Relaxed structures: La2O3

The amount of Si in La2O3 was varied, by putting it in place of one O atom (6-fold site) in cells of 30, 15 and 10 atoms. In each cell the atoms and the lattice relaxed.

Si substituting for O (6-fold site) in La2O3 (P-3m1), 5.56% Si, spin-polarized, relaxed in r2SCAN (VASP):
{"group": "P-31m", "cell": {"a": 6.876, "c": 12.583}, "sites": [["La", "6k", 0, 0.331, 0.618], ["La", "6k", 0, 0.3529, 0.136], ["O", "1b", 0, 0, 0.5], ["O", "2c", "1/3", "2/3", 0], ["O", "2d", "1/3", "2/3", 0.5], ["O", "6k", 0, 0.3244, 0.8115], ["O", "6k", 0, 0.339, 0.3306], ["Si", "1a", 0, 0, 0]]}

Si substituting for O (6-fold site) in La2O3 (P-3m1), 5.56% Si, spin-polarized, relaxed in PBEsol (Quantum ESPRESSO):
{"group": "P-31m", "cell": {"a": 6.832, "c": 12.435}, "sites": [["La", "6k", 0, 0.3309, 0.6177], ["La", "6k", 0, 0.3527, 0.1354], ["O", "1b", 0, 0, 0.5], ["O", "2c", "1/3", "2/3", 0], ["O", "2d", "1/3", "2/3", 0.5], ["O", "6k", 0, 0.3232, 0.8118], ["O", "6k", 0, 0.3392, 0.3305], ["Si", "1a", 0, 0, 0]]}

Si substituting for O (6-fold site) in La2O3 (P-3m1), 11.1% Si, spin-polarized, relaxed in r2SCAN (VASP):
{"group": "R-3", "cell": {"a": 6.966, "c": 19.536}, "sites": [["La", "18f", 0.0134, 0.3191, 0.245], ["O", "6c", 0, 0, 0.3168], ["O", "18f", 0.008, 0.3513, 0.788], ["Si", "3a", 0, 0, 0]]}

Si substituting for O (6-fold site) in La2O3 (P-3m1), 11.1% Si, spin-polarized, relaxed in PBEsol (Quantum ESPRESSO):
{"group": "R-3", "cell": {"a": 6.917, "c": 19.286}, "sites": [["La", "18f", 0.0132, 0.6941, 0.2454], ["O", "6c", 0, 0, 0.3172], ["O", "18f", 0.0091, 0.6567, 0.7877], ["Si", "3a", 0, 0, 0]]}

Si substituting for O (6-fold site) in La2O3 (P-3m1), 16.7% Si, relaxed in r2SCAN (VASP):
10
Lattice="3.9424 0 0 -1.9712 3.4142 0 0 0 14.14" pbc="T T T"
Si 0 0 0
La 0 2.276 2.456
O 1.971 1.138 3.115
O 0 2.276 4.92
La 1.971 1.138 5.572
O 0 0 7.07
La 0 2.276 8.568
O 1.971 1.138 9.22
O 0 2.276 11.025
La 1.971 1.138 11.684

Si substituting for O (6-fold site) in La2O3 (P-3m1), 16.7% Si, relaxed in PBEsol (Quantum ESPRESSO):
10
Lattice="3.9172 0 0 -1.9586 3.3924 0 0 0 13.9752" pbc="T T T"
Si 0 0 0
La 0 2.262 2.419
O 1.959 1.131 3.075
O 0 2.262 4.859
La 1.959 1.131 5.51
O 0 0 6.988
La 0 2.262 8.465
O 1.959 1.131 9.117
O 0 2.262 10.901
La 1.959 1.131 11.556
